Relaxed structures from a DFT study of interstitial Pt in Y2O3 (Ia-3)

They can include metastable forms and reference structures, such as a clean host or a free molecule. Learned potentials proposed many of the starting structures, and made any amorphous part.

A periodic cell (O48PtY32, charge -4), relaxed in HSE06:
81
Lattice="0 0 -10.6087 0 10.6087 0 10.6087 0 0" pbc="T T T"
Y 5.173 0.009 -10.58
Y 7.931 2.373 -10.594
O 3.727 1.401 -9.573
O 6.796 3.973 -9.525
O 9.048 9.229 -9.518
O 1.496 6.715 -9.402
O 9.518 1.506 -9.27
O 1.067 3.848 -9.322
O 3.922 4.267 -9.153
O 9.236 6.376 -9.187
O 6.362 6.835 -9.241
O 4.219 9.132 -9.232
O 1.297 9.559 -9.159
O 6.624 1.074 -9.103
Y 5.277 2.693 -8.316
Y 10.572 7.954 -8.313
Y 8.278 0.02 -7.971
Y 2.315 5.32 -7.994
Y 7.626 5.378 -7.984
Y 2.929 10.59 -8.037
Y 10.589 2.69 -7.728
Y 5.326 8 -7.641
O 1.409 1.167 -6.936
O 9.202 4.262 -6.872
O 4.245 1.502 -6.75
O 3.958 6.365 -6.837
O 6.671 9.608 -6.786
O 6.326 3.849 -6.701
O 1.018 6.821 -6.716
O 9.55 9.148 -6.664
O 9.14 1.428 -6.492
O 1.464 3.96 -6.448
O 3.787 9.245 -6.42
O 6.824 6.753 -6.332
Y 0.114 0.038 -5.437
Y 5.236 0.037 -5.355
Y 2.669 2.404 -5.386
Y 10.578 5.315 -5.384
Y 2.645 7.588 -5.357
Y 7.971 2.921 -5.312
Y 5.324 5.356 -5.304
Y 8.017 8.396 -5.165
O 6.585 1.498 -4.336
O 3.817 3.988 -4.338
O 9.148 6.669 -4.313
O 1.591 9.219 -4.335
O 1.196 1.608 -4.059
O 1.444 6.211 -4.066
O 9.531 3.833 -4.005
O 4.246 6.833 -3.923
O 6.228 9.203 -3.935
O 3.906 1.096 -3.848
O 6.659 4.287 -3.846
Pt 9.474 10.036 -3.172
Y 5.195 2.761 -3.053
Y 0.203 7.713 -2.817
Y 2.251 0.033 -2.717
Y 8.293 5.295 -2.696
Y 7.21 0.133 -2.577
Y 2.864 5.425 -2.548
Y 10.469 2.51 -2.444
Y 5.282 7.973 -2.288
O 1.342 4.024 -1.634
O 6.688 6.346 -1.542
O 3.883 9.614 -1.548
O 9.029 1.133 -1.375
O 4.193 3.894 -1.395
O 1.496 6.666 -1.411
O 9.447 6.663 -1.419
O 1.111 9.252 -1.415
O 6.16 1.643 -1.308
O 1.384 1.348 -1.091
O 9.088 3.915 -1.118
O 4.03 6.752 -0.956
O 6.577 9.252 -0.927
Y 0.153 5.399 -0.199
Y 7.994 7.692 -0.161
Y 10.447 10.521 -0.159
Y 2.572 2.964 -0.093
Y 2.526 8.186 -0.135
Y 5.337 5.331 -0.015

A periodic cell (O48PtY32, charge +4), relaxed in DD-RSH-CAM:
81
Lattice="0 0 -10.6087 0 10.6087 0 10.6087 0 0" pbc="T T T"
Y 2.651 3 -10.602
O 3.807 1.394 -9.555
O 6.754 3.952 -9.594
O 1.471 6.683 -9.54
O 8.872 9.14 -9.312
O 9.539 1.486 -9.226
O 1.046 3.823 -9.216
O 4.19 9.118 -9.241
O 6.655 1.108 -9.107
O 3.92 4.29 -9.142
O 6.583 7.034 -9.128
O 1.346 9.605 -9.14
O 9.126 6.596 -8.875
Y 5.247 2.664 -8.305
Y 0.222 7.965 -8.254
Y 2.975 0.043 -7.962
Y 7.642 5.075 -7.952
Y 8.252 0.237 -7.945
Y 2.31 5.269 -7.935
Pt 7.947 7.959 -7.949
Y 0.037 2.647 -7.592
Y 5.061 7.957 -7.645
O 6.767 9.324 -7.023
O 1.365 1.021 -6.755
O 9.238 4.204 -6.79
O 3.938 6.316 -6.756
O 9.309 8.887 -6.769
O 4.237 1.49 -6.68
O 6.354 3.827 -6.671
O 1.093 6.803 -6.658
O 7.02 6.781 -6.585
O 3.813 9.237 -6.357
O 9.139 1.36 -6.303
O 1.476 3.917 -6.342
Y 2.632 2.312 -5.294
Y 7.959 2.989 -5.258
Y 5.239 5.225 -5.255
Y 0.001 5.298 -5.286
Y 5.211 0.045 -5.242
Y 0.032 0.058 -5.213
Y 2.65 7.604 -5.25
Y 7.943 8.264 -5.064
O 6.753 1.378 -4.279
O 3.823 3.919 -4.258
O 9.104 6.669 -4.192
O 1.476 9.228 -4.24
O 1.027 1.475 -3.907
O 9.553 3.821 -3.906
O 4.276 6.768 -3.922
O 6.301 9.153 -3.94
O 3.906 1.042 -3.825
O 6.678 4.252 -3.81
O 1.38 6.354 -3.809
O 9.224 9.552 -3.815
Y 5.293 2.646 -2.988
Y 0.028 7.947 -2.977
Y 7.591 0.051 -2.653
Y 2.986 5.307 -2.653
Y 2.298 0.005 -2.635
Y 8.302 5.261 -2.636
Y 10.599 2.666 -2.299
Y 5.255 7.973 -2.311
O 9.214 1.059 -1.478
O 1.378 4.27 -1.463
O 6.669 6.369 -1.473
O 3.903 9.567 -1.479
O 6.34 1.491 -1.382
O 4.256 3.837 -1.381
O 1.007 9.154 -1.367
O 9.591 6.768 -1.348
O 6.788 9.252 -1.096
O 1.46 1.392 -1.03
O 9.139 3.934 -1.009
O 3.808 6.693 -1.048
Y 7.95 7.657 -0.224
Y 5.252 5.254 -0.075
Y 5.283 0.014 -0.002
Y 0.044 0.087 -0.032
Y 7.934 2.323 -0.03
Y 0.073 5.267 -0.046
Y 2.633 8.316 -0.04

A periodic cell (O48PtY32, charge +3, net moment 1 μB), relaxed in DD-RSH-CAM:
81
Lattice="0 0 -10.6087 0 10.6087 0 10.6087 0 0" pbc="T T T"
Y 2.656 2.999 -10.608
O 3.816 1.383 -9.564
O 6.755 3.893 -9.608
O 1.468 6.69 -9.545
O 6.373 6.801 -9.264
O 8.918 9.136 -9.323
O 9.566 1.483 -9.23
O 1.042 3.83 -9.225
O 4.21 9.116 -9.246
O 6.677 1.074 -9.106
O 3.913 4.266 -9.142
O 1.366 9.603 -9.143
O 9.11 6.569 -8.923
Y 5.263 2.644 -8.319
Y 0.19 7.991 -8.246
Y 2.997 0.027 -7.962
Y 7.602 5.096 -7.987
Y 2.307 5.275 -7.95
Pt 7.956 7.955 -7.956
Y 8.31 0.206 -7.925
Y 5.113 7.919 -7.666
Y 0.041 2.658 -7.593
O 6.802 9.342 -6.988
O 1.391 1.036 -6.77
O 9.235 4.228 -6.806
O 3.938 6.308 -6.768
O 4.262 1.472 -6.687
O 6.346 3.819 -6.682
O 1.094 6.795 -6.666
O 6.994 6.774 -6.588
O 9.539 9.11 -6.648
O 3.835 9.22 -6.366
O 9.157 1.409 -6.304
O 1.487 3.92 -6.348
Y 0.032 0.027 -5.258
Y 5.249 0.023 -5.266
Y 2.648 2.303 -5.305
Y 7.965 3.003 -5.274
Y 5.263 5.24 -5.271
Y 0.004 5.303 -5.3
Y 2.661 7.6 -5.266
Y 8.006 8.314 -5.122
O 6.776 1.373 -4.285
O 3.84 3.917 -4.271
O 9.121 6.68 -4.217
O 1.5 9.223 -4.239
O 1.061 1.487 -3.906
O 9.563 3.825 -3.914
O 4.278 6.766 -3.933
O 6.336 9.137 -3.949
O 3.929 1.031 -3.837
O 6.688 4.254 -3.821
O 1.387 6.349 -3.815
O 9.245 9.56 -3.778
Y 5.307 2.645 -2.997
Y 0.035 7.95 -2.977
Y 7.599 0.03 -2.654
Y 2.997 5.299 -2.656
Y 2.307 0.003 -2.647
Y 8.313 5.271 -2.65
Y 10.605 2.657 -2.306
Y 5.269 7.96 -2.326
O 9.224 1.048 -1.482
O 1.374 4.271 -1.466
O 6.668 6.35 -1.525
O 3.916 9.562 -1.488
O 6.349 1.477 -1.389
O 4.242 3.815 -1.398
O 9.576 6.773 -1.354
O 1.026 9.145 -1.37
O 3.803 6.688 -1.064
O 6.791 9.231 -1.086
O 1.463 1.386 -1.032
O 9.136 3.929 -1.018
Y 7.906 7.597 -0.181
Y 5.299 0 -0.003
Y 0.041 0.061 -0.032
Y 7.947 2.299 -0.029
Y 0.055 5.279 -0.037
Y 5.271 5.276 -0.045
Y 2.642 8.311 -0.037

A periodic cell (O48PtY32, charge +2), relaxed in DD-RSH-CAM:
81
Lattice="0 0 -10.6087 0 10.6087 0 10.6087 0 0" pbc="T T T"
Y 2.625 2.989 -10.601
Y 5.304 10.6 -10.606
O 3.815 1.369 -9.566
O 6.738 3.847 -9.622
O 1.454 6.704 -9.534
O 6.148 6.645 -9.353
O 4.214 9.123 -9.25
O 8.955 9.135 -9.308
O 9.584 1.482 -9.222
O 1.018 3.851 -9.22
O 6.697 1.042 -9.096
O 3.884 4.223 -9.147
O 1.371 9.601 -9.139
O 9.062 6.549 -8.963
Y 5.268 2.623 -8.327
Y 0.155 8.032 -8.199
Y 2.999 0.015 -7.956
Y 7.545 5.119 -8.024
Y 2.304 5.287 -7.956
Pt 7.956 7.955 -7.956
Y 8.367 0.182 -7.888
Y 5.149 7.879 -7.712
Y 0.035 2.679 -7.585
O 6.85 9.362 -6.949
O 1.42 1.079 -6.765
O 9.215 4.26 -6.816
O 3.932 6.31 -6.773
O 4.286 1.45 -6.692
O 6.328 3.82 -6.69
O 1.09 6.788 -6.661
O 6.957 6.775 -6.603
O 9.764 9.266 -6.559
O 3.849 9.207 -6.378
O 9.174 1.455 -6.29
O 1.488 3.933 -6.346
Y 2.678 2.313 -5.31
Y 7.962 3.022 -5.288
Y -0.001 5.31 -5.306
Y 5.278 5.267 -5.283
Y 2.657 7.615 -5.275
Y 5.28 10.601 -5.288
Y 0.065 0.076 -5.225
Y 8.088 8.36 -5.173
O 6.795 1.365 -4.29
O 3.86 3.924 -4.295
O 9.132 6.696 -4.231
O 1.536 9.244 -4.199
O 6.376 9.119 -3.957
O 3.958 1.013 -3.85
O 1.128 1.554 -3.864
O 9.562 3.832 -3.912
O 4.264 6.771 -3.945
O 6.69 4.257 -3.827
O 1.378 6.355 -3.816
O 9.265 9.578 -3.746
Y 5.309 2.632 -3.014
Y 0.036 7.963 -2.964
Y 2.975 5.28 -2.675
Y 8.311 5.289 -2.656
Y 2.329 0.022 -2.629
Y 7.601 0.013 -2.647
Y 10.603 2.67 -2.289
Y 5.267 7.948 -2.339
O 6.648 6.332 -1.557
O 9.222 1.045 -1.476
O 1.345 4.289 -1.453
O 3.925 9.556 -1.487
O 6.351 1.47 -1.391
O 4.176 3.748 -1.439
O 1.039 9.14 -1.358
O 9.537 6.791 -1.346
O 3.768 6.667 -1.104
O 6.78 9.214 -1.072
O 1.443 1.378 -1.008
O 9.117 3.937 -1.013
Y 5.238 5.226 -0.078
Y 7.824 7.551 -0.13
Y 0.026 0.035 -0.02
Y 7.95 2.28 -0.015
Y 0.023 5.309 -0.015
Y 2.646 8.296 -0.027

A periodic cell (O48PtY32, charge +1, net moment 1 μB), relaxed in DD-RSH-CAM:
81
Lattice="0 0 -10.6087 0 10.6087 0 10.6087 0 0" pbc="T T T"
Y 7.952 2.261 -10.591
Y 2.649 2.963 -10.585
Y 0.015 5.286 -10.589
Y 5.286 5.283 -10.593
Y 7.941 7.599 -10.605
Y 2.659 8.285 -10.594
Y 0 10.578 -10.591
Y 5.303 10.568 -10.603
O 6.771 3.878 -9.571
O 1.478 6.675 -9.559
O 9.113 9.207 -9.551
O 3.83 1.357 -9.543
O 9.571 1.464 -9.213
O 1.051 3.804 -9.21
O 9.24 6.328 -9.164
O 6.334 6.762 -9.248
O 4.276 9.103 -9.203
O 6.687 1.027 -9.124
O 3.91 4.23 -9.095
O 1.391 9.54 -9.109
Y 5.293 2.623 -8.308
Y 10.587 7.948 -8.299
Y 7.679 5.255 -8.058
Y 8.317 0.007 -7.963
Y 2.267 5.295 -7.99
Y 3.007 10.587 -7.947
Y 0.021 2.615 -7.615
Y 5.347 7.979 -7.621
O 1.386 1.017 -6.77
O 9.264 4.178 -6.833
O 3.907 6.372 -6.834
O 6.677 9.639 -6.768
O 4.247 1.504 -6.659
O 1.023 6.767 -6.68
O 7.237 6.928 -6.669
O 9.606 9.179 -6.69
O 6.291 3.891 -6.635
O 9.134 1.362 -6.336
O 1.54 3.918 -6.321
O 3.82 9.213 -6.342
Y 4.783 5.084 -5.359
Y 5.279 0.004 -5.285
Y 2.597 2.216 -5.27
Y 7.988 2.922 -5.288
Y 0.006 5.257 -5.309
Y 2.599 7.631 -5.304
Y 7.993 8.489 -5.305
Y 0.015 10.607 -5.287
Pt 7.301 5.679 -5.117
O 6.776 1.375 -4.23
O 9.07 6.698 -4.237
O 1.478 9.208 -4.236
O 3.663 3.81 -4.121
O 4.15 6.696 -3.951
O 1.034 1.442 -3.885
O 9.568 3.783 -3.897
O 6.33 9.138 -3.914
O 3.912 1.015 -3.782
O 6.696 4.223 -3.769
O 1.319 6.335 -3.808
O 9.242 9.584 -3.792
Y 10.604 7.956 -2.968
Y 5.28 2.603 -2.946
Y 2.923 5.294 -2.571
Y 2.304 10.569 -2.617
Y 7.59 10.596 -2.62
Y 8.342 5.263 -2.521
Y 10.605 2.607 -2.272
Y 5.308 7.895 -2.339
O 9.214 1.017 -1.456
O 6.689 6.314 -1.461
O 3.926 9.514 -1.474
O 6.337 1.452 -1.367
O 4.236 3.793 -1.35
O 1.36 4.216 -1.449
O 9.564 6.76 -1.373
O 1.044 9.091 -1.365
O 6.772 9.189 -1.055
O 1.485 1.346 -1.023
O 9.137 3.883 -0.992
O 3.813 6.665 -1.042

A periodic cell (O48PtY32), relaxed in DD-RSH-CAM:
81
Lattice="0 0 -10.6087 0 10.6087 0 10.6087 0 0" pbc="T T T"
Y 2.624 2.971 -10.587
O 3.919 1.404 -9.609
O 6.774 3.929 -9.568
O 1.47 6.627 -9.583
O 9.029 9.21 -9.575
O 1.21 9.307 -9.382
O 9.463 1.541 -9.259
O 4.303 9.083 -9.264
O 1.025 3.821 -9.22
O 6.335 6.766 -9.227
O 6.653 1.036 -9.131
O 3.908 4.256 -9.125
O 9.188 6.31 -9.144
Y 5.335 2.704 -8.327
Y 10.525 7.875 -8.298
Pt 0.964 0.001 -7.956
Y 3.482 -0.001 -7.958
Y 8.283 0.001 -7.957
Y 2.287 5.305 -7.958
Y 7.581 5.304 -7.958
Y 10.523 2.736 -7.618
Y 5.334 7.906 -7.587
O 9.188 4.3 -6.769
O 3.908 6.352 -6.789
O 6.653 9.573 -6.784
O 4.301 1.526 -6.652
O 6.334 3.843 -6.688
O 1.024 6.789 -6.694
O 9.462 9.068 -6.657
O 1.206 1.305 -6.532
O 9.028 1.399 -6.339
O 1.47 3.983 -6.333
O 6.774 6.681 -6.348
O 3.918 9.205 -6.306
Y 7.928 3.023 -5.292
Y 5.278 5.312 -5.296
Y 10.598 5.319 -5.296
Y 2.624 7.638 -5.327
Y 7.927 8.29 -5.29
Y 5.335 0.007 -5.235
Y 10.519 0.016 -5.231
Y 2.624 2.35 -5.241
O 9.098 6.683 -4.251
O 1.448 9.244 -4.28
O 6.782 1.399 -4.229
O 3.809 3.944 -4.237
O 9.548 3.824 -3.918
O 4.231 6.796 -3.932
O 6.333 9.129 -3.909
O 3.909 1.069 -3.804
O 1.028 1.487 -3.849
O 6.661 4.27 -3.813
O 1.372 6.363 -3.825
O 9.187 9.55 -3.788
Y 5.288 2.667 -2.989
Y 10.59 7.948 -3.016
Y 2.278 0 -2.653
Y 7.587 0 -2.653
Y 2.976 5.305 -2.652
Y 8.29 5.305 -2.653
Y 10.59 2.662 -2.29
Y 5.288 7.942 -2.318
O 9.187 1.059 -1.518
O 1.372 4.246 -1.481
O 6.66 6.34 -1.492
O 1.029 9.122 -1.457
O 3.909 9.541 -1.502
O 6.334 1.481 -1.398
O 4.231 3.812 -1.375
O 9.548 6.785 -1.388
O 9.098 3.926 -1.055
O 3.809 6.666 -1.069
O 6.783 9.21 -1.077
O 1.448 1.365 -1.026
Y 2.623 8.259 -0.066
Y 5.335 10.603 -0.072
Y 10.519 10.593 -0.074
Y 7.928 2.319 -0.015
Y 5.277 5.297 -0.01
Y 10.597 5.29 -0.01
Y 7.929 7.586 -0.014

A periodic cell (O48PtY32, charge -1, net moment 1 μB), relaxed in DD-RSH-CAM:
81
Lattice="0 0 -10.6087 0 10.6087 0 10.6087 0 0" pbc="T T T"
Y 10.599 0.01 -10.597
Y 5.191 10.594 -10.599
O 3.77 1.389 -9.585
O 6.8 3.927 -9.566
O 9.081 9.256 -9.553
O 1.479 6.725 -9.406
O 9.507 1.526 -9.28
O 1.056 3.862 -9.305
O 3.916 4.257 -9.152
O 9.219 6.391 -9.169
O 6.35 6.797 -9.233
O 4.225 9.133 -9.244
O 6.643 1.06 -9.149
O 1.32 9.574 -9.141
Y 5.276 2.676 -8.337
Y 10.579 7.949 -8.308
Y 8.258 0.026 -7.992
Y 2.296 5.316 -7.987
Y 7.605 5.333 -8.006
Y 2.97 10.594 -8.035
Y 10.578 2.727 -7.713
Y 5.269 7.973 -7.663
O 1.378 1.113 -6.91
O 9.184 4.264 -6.854
O 3.917 6.375 -6.82
O 6.654 9.571 -6.822
O 4.239 1.492 -6.744
O 6.319 3.855 -6.72
O 1.002 6.812 -6.712
O 9.518 9.16 -6.646
O 9.124 1.415 -6.429
O 1.436 3.937 -6.431
O 6.796 6.726 -6.364
O 3.782 9.249 -6.401
Y 0.093 0.084 -5.502
Y 5.24 0.029 -5.373
Y 2.657 2.38 -5.371
Y 10.571 5.323 -5.382
Y 2.619 7.597 -5.359
Y 7.922 3.011 -5.342
Y 5.266 5.34 -5.315
Y 7.917 8.285 -5.342
O 6.658 1.457 -4.317
O 3.805 3.958 -4.333
O 9.145 6.748 -4.262
O 1.453 9.208 -4.296
O 1.431 6.217 -4.052
O 1.099 1.556 -4.044
O 9.513 3.842 -3.99
O 6.36 9.159 -3.965
O 3.896 1.079 -3.87
O 6.648 4.295 -3.865
O 4.23 6.837 -3.929
Y 5.198 2.757 -3.056
Pt 9.742 10.237 -2.968
Y 0.24 7.662 -2.826
Y 2.259 0.032 -2.697
Y 8.268 5.316 -2.676
Y 7.222 0.113 -2.625
Y 2.883 5.43 -2.551
Y 10.572 2.654 -2.391
Y 5.285 7.942 -2.299
O 1.365 4.068 -1.583
O 3.872 9.578 -1.555
O 9.098 1.034 -1.523
O 6.683 6.349 -1.514
O 6.21 1.581 -1.366
O 4.207 3.882 -1.406
O 1.483 6.681 -1.427
O 9.406 6.769 -1.405
O 1.001 9.278 -1.401
O 1.423 1.379 -1.078
O 9.109 3.909 -1.127
O 4.022 6.743 -0.973
O 6.671 9.256 -1.025
Y 0.143 5.438 -0.17
Y 2.613 2.992 -0.056
Y 2.521 8.172 -0.149
Y 7.917 2.354 -0.025
Y 5.318 5.31 -0.026
Y 7.935 7.634 -0.035

A periodic cell (O48PtY32, charge -2), relaxed in DD-RSH-CAM:
81
Lattice="0 0 -10.6087 0 10.6087 0 10.6087 0 0" pbc="T T T"
Y 5.188 10.606 -10.59
O 3.763 1.395 -9.578
O 9.069 9.253 -9.57
O 6.782 3.957 -9.539
O 1.486 6.722 -9.416
O 1.055 3.861 -9.307
O 9.51 1.521 -9.249
O 3.909 4.258 -9.154
O 9.22 6.39 -9.178
O 6.357 6.81 -9.231
O 4.237 9.139 -9.239
O 1.315 9.579 -9.161
O 6.637 1.069 -9.127
Y 5.274 2.682 -8.326
Y 10.582 7.954 -8.328
Y 8.271 0.024 -7.984
Y 2.296 5.317 -7.993
Y 7.609 5.35 -7.988
Y 2.969 10.589 -8.037
Y 10.587 2.706 -7.703
Y 5.298 7.986 -7.643
O 1.398 1.115 -6.915
O 9.189 4.254 -6.857
O 3.937 6.366 -6.831
O 6.675 9.589 -6.792
O 4.24 1.497 -6.735
O 6.325 3.854 -6.709
O 1.005 6.808 -6.722
O 9.536 9.149 -6.703
O 9.14 1.407 -6.422
O 1.448 3.933 -6.434
O 3.807 9.243 -6.414
O 6.804 6.737 -6.349
Y 0.115 0.026 -5.497
Y 5.247 0.028 -5.351
Y 2.652 2.372 -5.36
Y 10.575 5.309 -5.384
Y 2.645 7.583 -5.367
Y 7.93 2.992 -5.339
Y 5.287 5.346 -5.309
Y 7.979 8.345 -5.272
O 6.652 1.471 -4.297
O 3.808 3.96 -4.334
O 9.146 6.686 -4.286
O 1.587 9.201 -4.319
O 1.441 6.207 -4.069
O 1.089 1.54 -4.039
O 9.508 3.817 -3.988
O 3.892 1.092 -3.859
O 6.651 4.293 -3.858
O 4.241 6.826 -3.923
O 6.306 9.181 -3.94
Pt 9.584 10.029 -3.211
Y 5.194 2.761 -3.048
Y 0.238 7.673 -2.867
Y 2.244 0.022 -2.707
Y 8.274 5.316 -2.681
Y 7.242 0.141 -2.583
Y 2.877 5.43 -2.55
Y 10.534 2.615 -2.375
Y 5.28 7.962 -2.295
O 1.353 4.058 -1.589
O 6.68 6.354 -1.517
O 3.864 9.588 -1.541
O 9.063 1.129 -1.425
O 4.196 3.895 -1.401
O 1.484 6.685 -1.439
O 9.409 6.78 -1.42
O 0.991 9.279 -1.419
O 6.186 1.612 -1.335
O 1.409 1.375 -1.077
O 9.108 3.951 -1.11
O 4.019 6.753 -0.968
O 6.663 9.263 -1.006
Y 0.141 5.442 -0.19
Y 2.507 8.186 -0.158
Y 2.6 2.988 -0.062
Y 10.541 0.013 -0.049
Y 7.924 2.374 0.001
Y 5.313 5.322 -0.018
Y 7.937 7.633 -0.048

A periodic cell (O48PtY32, charge -3, net moment 1 μB), relaxed in DD-RSH-CAM:
81
Lattice="0 0 -10.6087 0 10.6087 0 10.6087 0 0" pbc="T T T"
Y 5.182 0 -10.582
Y 7.932 2.371 -10.599
O 3.748 1.401 -9.577
O 6.787 3.964 -9.532
O 9.061 9.239 -9.547
O 1.488 6.717 -9.407
O 9.517 1.51 -9.257
O 1.064 3.857 -9.311
O 3.915 4.262 -9.155
O 9.222 6.389 -9.181
O 6.36 6.819 -9.236
O 4.231 9.141 -9.23
O 1.309 9.565 -9.16
O 6.635 1.077 -9.118
Y 5.277 2.687 -8.322
Y 10.576 7.955 -8.323
Y 8.277 0.023 -7.981
Y 2.303 5.318 -7.99
Y 7.615 5.363 -7.985
Y 2.952 10.592 -8.038
Y 10.587 2.699 -7.712
Y 5.312 7.995 -7.638
O 1.406 1.145 -6.925
O 9.192 4.259 -6.86
O 3.946 6.368 -6.83
O 6.677 9.597 -6.788
O 4.244 1.496 -6.746
O 6.327 3.855 -6.707
O 1.013 6.813 -6.719
O 9.541 9.151 -6.684
O 9.14 1.422 -6.467
O 1.453 3.946 -6.441
O 3.798 9.242 -6.42
O 6.81 6.747 -6.343
Y 0.119 0.04 -5.469
Y 5.24 0.032 -5.353
Y 2.663 2.387 -5.374
Y 10.574 5.313 -5.382
Y 2.644 7.587 -5.357
Y 7.948 2.958 -5.327
Y 5.304 5.35 -5.304
Y 7.99 8.37 -5.229
O 6.613 1.485 -4.313
O 3.818 3.97 -4.34
O 9.143 6.679 -4.3
O 1.588 9.215 -4.33
O 1.437 6.216 -4.065
O 1.16 1.576 -4.049
O 9.515 3.827 -3.998
O 3.904 1.094 -3.857
O 6.657 4.289 -3.854
O 4.239 6.826 -3.921
O 6.269 9.194 -3.936
Pt 9.509 10.036 -3.206
Y 5.195 2.763 -3.053
Y 0.219 7.691 -2.832
Y 2.253 0.023 -2.714
Y 8.285 5.304 -2.69
Y 7.226 0.134 -2.579
Y 2.865 5.432 -2.546
Y 10.5 2.56 -2.411
Y 5.278 7.966 -2.292
O 1.344 4.038 -1.609
O 6.686 6.353 -1.526
O 3.879 9.598 -1.542
O 9.053 1.134 -1.387
O 4.19 3.895 -1.399
O 1.489 6.674 -1.422
O 9.428 6.713 -1.414
O 1.07 9.261 -1.413
O 6.178 1.622 -1.326
O 1.395 1.362 -1.09
O 9.096 3.928 -1.121
O 4.025 6.75 -0.964
O 6.611 9.256 -0.968
Y 0.148 5.42 -0.197
Y 2.583 2.978 -0.075
Y 7.96 7.657 -0.095
Y 2.517 8.183 -0.15
Y 10.496 10.57 -0.107
Y 5.323 5.324 -0.017

A periodic cell (O48PtY32, charge -4), relaxed in DD-RSH-CAM:
81
Lattice="0 0 -10.6087 0 10.6087 0 10.6087 0 0" pbc="T T T"
Y 5.175 0.006 -10.579
Y 7.934 2.37 -10.593
O 3.735 1.405 -9.574
O 6.791 3.971 -9.525
O 9.056 9.23 -9.517
O 1.492 6.712 -9.401
O 9.514 1.505 -9.262
O 1.072 3.85 -9.316
O 3.92 4.266 -9.157
O 9.231 6.387 -9.188
O 6.358 6.824 -9.234
O 4.224 9.144 -9.225
O 1.305 9.55 -9.161
O 6.63 1.081 -9.109
Y 5.278 2.693 -8.32
Y 10.574 7.955 -8.316
Y 8.281 0.02 -7.974
Y 2.311 5.318 -7.991
Y 7.622 5.377 -7.986
Y 2.934 10.591 -8.039
Y 10.586 2.692 -7.722
Y 5.324 8 -7.637
O 1.409 1.165 -6.931
O 9.199 4.262 -6.865
O 4.241 1.498 -6.755
O 3.952 6.369 -6.828
O 6.674 9.604 -6.785
O 6.327 3.856 -6.707
O 1.021 6.814 -6.717
O 9.547 9.153 -6.665
O 9.143 1.433 -6.498
O 1.459 3.954 -6.449
O 3.792 9.242 -6.424
O 6.812 6.754 -6.336
Y 0.116 0.043 -5.44
Y 5.234 0.038 -5.358
Y 2.667 2.397 -5.385
Y 10.577 5.315 -5.381
Y 2.646 7.588 -5.353
Y 7.971 2.924 -5.309
Y 5.32 5.352 -5.305
Y 8.007 8.393 -5.177
O 6.573 1.505 -4.335
O 3.824 3.977 -4.344
O 9.147 6.67 -4.317
O 1.59 9.219 -4.333
O 1.194 1.595 -4.058
O 1.443 6.216 -4.065
O 9.527 3.838 -4.003
O 3.903 1.099 -3.857
O 6.661 4.287 -3.851
O 4.242 6.826 -3.92
O 6.228 9.214 -3.934
Pt 9.462 10.021 -3.171
Y 5.192 2.764 -3.057
Y 0.208 7.705 -2.808
Y 2.254 0.027 -2.717
Y 8.295 5.296 -2.697
Y 7.206 0.135 -2.579
Y 2.862 5.43 -2.544
Y 10.47 2.516 -2.437
Y 5.282 7.973 -2.288
O 1.343 4.027 -1.62
O 6.694 6.353 -1.533
O 3.885 9.608 -1.543
O 9.04 1.144 -1.365
O 4.188 3.899 -1.397
O 1.498 6.666 -1.409
O 9.449 6.655 -1.419
O 1.12 9.25 -1.413
O 6.166 1.634 -1.317
O 1.383 1.352 -1.101
O 9.089 3.911 -1.127
O 4.033 6.752 -0.962
O 6.57 9.25 -0.933
Y 0.156 5.401 -0.199
Y 7.997 7.694 -0.162
Y 10.451 10.523 -0.16
Y 2.572 2.967 -0.09
Y 2.526 8.182 -0.139
Y 5.337 5.334 -0.014

A periodic cell (O48PtY32, charge +1, net moment 1 μB), relaxed in HSE06:
81
Lattice="0 0 -10.6087 0 10.6087 0 10.6087 0 0" pbc="T T T"
Y 7.967 2.315 -10.585
Y 7.953 7.645 -10.605
Y 2.698 8.337 -10.607
O 3.836 1.391 -9.574
O 6.742 3.923 -9.611
O 1.53 6.709 -9.571
O 9.143 9.24 -9.568
O 1.127 3.766 -9.272
O 9.588 1.451 -9.244
O 6.321 6.83 -9.246
O 4.291 9.146 -9.218
O 6.705 1.053 -9.108
O 3.948 4.272 -9.129
O 9.209 6.371 -9.071
O 1.422 9.622 -9.13
Y 5.302 2.644 -8.316
Y 0.041 8.085 -8.34
Y 3.044 0.017 -7.951
Y 2.382 5.319 -7.987
Y 7.418 5.311 -7.994
Y 8.315 0.005 -7.939
Y 0.06 2.548 -7.683
Y 5.316 7.992 -7.589
O 8.98 3.931 -7.251
Pt 10.226 5.497 -7.293
O 1.427 1.031 -6.773
O 3.931 6.378 -6.782
O 6.725 9.555 -6.778
O 4.284 1.492 -6.683
O 6.27 3.836 -6.673
O 1.078 6.846 -6.68
O 9.604 9.141 -6.684
O 9.146 1.361 -6.331
O 1.428 3.968 -6.293
O 6.78 6.693 -6.326
O 3.845 9.246 -6.334
Y 0.019 0.017 -5.285
Y 5.348 0.003 -5.303
Y 2.684 2.3 -5.292
Y 7.933 2.986 -5.348
Y 5.298 5.327 -5.278
Y 2.699 7.668 -5.276
Y 8.024 8.261 -5.31
Y 0.228 5.237 -4.778
O 6.815 1.404 -4.28
O 3.792 3.954 -4.249
O 9.21 6.651 -4.151
O 1.515 9.265 -4.239
O 1.071 1.524 -3.913
O 9.532 3.758 -3.909
O 4.291 6.834 -3.916
O 6.401 9.123 -3.931
O 3.953 1.062 -3.824
O 6.694 4.27 -3.817
O 9.249 9.569 -3.806
O 1.496 6.495 -3.65
Y 5.328 2.661 -3.003
Y 0.01 8.037 -2.92
Y 2.345 0.024 -2.652
Y 7.628 0.018 -2.664
Y 3.086 5.341 -2.594
Y 8.275 5.301 -2.596
Y 0.004 2.616 -2.269
Y 5.339 7.996 -2.31
O 1.382 4.288 -1.55
O 9.238 1.042 -1.482
O 6.699 6.377 -1.487
O 3.962 9.593 -1.491
O 6.372 1.507 -1.386
O 4.292 3.833 -1.386
O 1.087 9.156 -1.357
O 9.579 6.809 -1.316
O 1.507 1.395 -1.05
O 9.142 3.932 -1.017
O 3.857 6.723 -1.029
O 6.83 9.249 -1.045
Y 0.02 0.018 -0.013
Y 5.336 0.017 0
Y 2.694 2.989 -0.026
Y 0.048 5.301 -0.004
Y 5.307 5.322 -0.017
